Relaxed structures: Mg3Cd3S4Te2

One point defect at a time was put into Mg3Cd3S4Te2: S vacancy (site 3 of 4); Te vacancy (next to 3 Cd and 1 Mg); Mg interstitial. The perfect cell has 36 atoms. Its lattice was held, and the atoms relaxed.

A neutral S vacancy (site 3 of 4) in Mg3Cd3S4Te2 (Cm), 36-atom cell, relaxed in r2SCAN:
35
Lattice="-7.8488 -6.3887 0.0309 -7.8488 6.3887 0.0309 2.6852 0 -9.7452" pbc="T T T"
Mg -0.748 -2.174 -9.422
Mg -0.748 2.174 -9.422
Mg -8.663 0 -9.135
Cd -4.665 -4.339 -8.787
Cd -4.665 4.339 -8.787
Cd -4.804 0 -8.745
Te -3.179 -2.12 -8.067
Te -3.179 2.12 -8.067
Te -11.106 0 -7.595
S -6.944 -4.179 -7.528
S -6.944 4.179 -7.528
S -6.933 0 -7.353
Mg 0.584 0 -6.619
Mg -6.97 -2.118 -6.013
Mg -6.97 2.118 -6.013
Cd -3.066 -2.151 -5.258
Cd -3.066 2.151 -5.258
Te -1.359 0 -4.698
Te -9.41 -2.013 -4.597
Te -9.41 2.013 -4.597
Cd -11.474 0 -4.501
S -5.333 -2.209 -4.104
S -5.333 2.209 -4.104
Cd -5.212 -4.549 -2.747
Cd -5.371 0 -2.668
Cd -5.212 4.549 -2.747
Mg -1.028 0 -1.975
Mg -8.869 -2.155 -1.924
Mg -8.869 2.155 -1.924
S -7.61 -4.309 -1.564
S -7.61 4.309 -1.564
S -7.698 0 -1.52
S -3.308 0 -0.965
S -11.148 -2.056 -0.846
S -11.148 2.056 -0.846

A neutral S vacancy (site 3 of 4) in Mg3Cd3S4Te2 (Cm), 36-atom cell, relaxed in PBEsol:
35
Lattice="-7.7728 -6.3654 0.031 -7.7728 6.3654 0.031 2.6597 0 -9.6867" pbc="T T T"
Mg -0.751 -2.154 -9.364
Mg -0.751 2.154 -9.364
Mg -8.621 0 -9.079
Cd -4.619 -4.305 -8.745
Cd -4.765 0 -8.7
Cd -4.619 4.305 -8.745
Te -3.16 -2.104 -7.994
Te -3.16 2.104 -7.994
S -6.866 -4.149 -7.487
Te -11.056 0 -7.509
S -6.866 4.149 -7.487
S -6.878 0 -7.323
Mg 0.735 0 -6.544
Mg -6.893 -2.104 -5.982
Mg -6.893 2.104 -5.982
Cd -3.011 -2.132 -5.209
Cd -3.011 2.132 -5.209
Te -1.304 0 -4.694
Te -9.351 -1.973 -4.586
Te -9.351 1.973 -4.586
Cd -11.435 0 -4.462
S -5.266 -2.184 -4.068
S -5.266 2.184 -4.068
Cd -5.157 -4.485 -2.731
Cd -5.157 4.485 -2.731
Cd -5.315 0 -2.648
Mg -1.007 0 -1.972
Mg -8.79 -2.145 -1.919
Mg -8.79 2.145 -1.919
S -7.52 -4.285 -1.564
S -7.52 4.285 -1.564
S -7.617 0 -1.513
S -3.288 0 -0.977
S -11.068 -2.048 -0.847
S -11.068 2.048 -0.847

A neutral Te vacancy (next to 3 Cd and 1 Mg) in Mg3Cd3S4Te2 (Cm), 36-atom cell, relaxed in r2SCAN:
35
Lattice="-7.8488 -6.3887 0.0309 -7.8488 6.3887 0.0309 2.6852 0 -9.7452" pbc="T T T"
Mg -0.708 -2.145 -9.258
Mg -0.708 2.145 -9.258
Cd -4.605 0 -8.614
Cd -4.541 -4.905 -8.439
Cd -4.541 4.905 -8.439
Te -3.256 -2.367 -8.066
Te -3.256 2.367 -8.066
S -6.903 -4.308 -7.384
S -6.911 0 -7.42
S -6.903 4.308 -7.384
Mg -6.976 -2.16 -6.084
Mg -6.976 2.16 -6.084
Mg 0.798 0 -6.036
Cd -11.179 0 -5.938
Cd -3.151 -2.177 -5.249
Cd -3.151 2.177 -5.249
Te -9.433 -1.976 -4.747
Te -9.433 1.976 -4.747
Te -1.579 0 -4.596
S -13.171 0 -4.172
S -5.438 -2.137 -4.064
S -5.438 2.137 -4.064
Cd -5.42 -4.332 -2.632
Cd -5.423 0 -2.599
Cd -5.42 4.332 -2.632
Mg -8.929 -2.272 -2.008
Mg -8.929 2.272 -2.008
Mg -1.136 0 -1.894
S -7.983 0 -1.369
S -7.687 -4.357 -1.306
S -7.687 4.357 -1.306
S -11.183 -2.168 -0.919
S -11.183 2.168 -0.919
S -3.441 0 -0.849
Mg -10.412 0 -0.01

A neutral Te vacancy (next to 3 Cd and 1 Mg) in Mg3Cd3S4Te2 (Cm), 36-atom cell, relaxed in PBEsol:
35
Lattice="-7.7728 -6.3654 0.031 -7.7728 6.3654 0.031 2.6597 0 -9.6867" pbc="T T T"
Mg -0.718 -2.135 -9.208
Mg -0.718 2.135 -9.208
Cd -4.568 0 -8.573
Cd -4.5 -4.885 -8.38
Cd -4.5 4.885 -8.38
Te -3.245 -2.358 -7.988
Te -3.245 2.358 -7.988
S -6.847 0 -7.38
S -6.832 -4.297 -7.346
S -6.832 4.297 -7.346
Mg -6.888 -2.155 -6.056
Mg -6.888 2.155 -6.056
Mg 0.8 0 -5.999
Cd -11.093 0 -5.934
Cd -3.119 -2.174 -5.192
Cd -3.119 2.174 -5.192
Te -9.35 -1.948 -4.74
Te -9.35 1.948 -4.74
Te -1.57 0 -4.564
S -13.027 0 -4.133
S -5.385 -2.133 -4.017
S -5.385 2.133 -4.017
Cd -5.36 -4.32 -2.62
Cd -5.388 0 -2.58
Cd -5.36 4.32 -2.62
Mg -8.825 -2.27 -2.011
Mg -8.825 2.27 -2.011
Mg -1.119 0 -1.869
S -7.88 0 -1.375
S -7.585 -4.345 -1.277
S -7.585 4.345 -1.277
S -11.082 -2.166 -0.932
S -3.432 0 -0.853
S -11.082 2.166 -0.932
Mg -10.328 0 -0.018
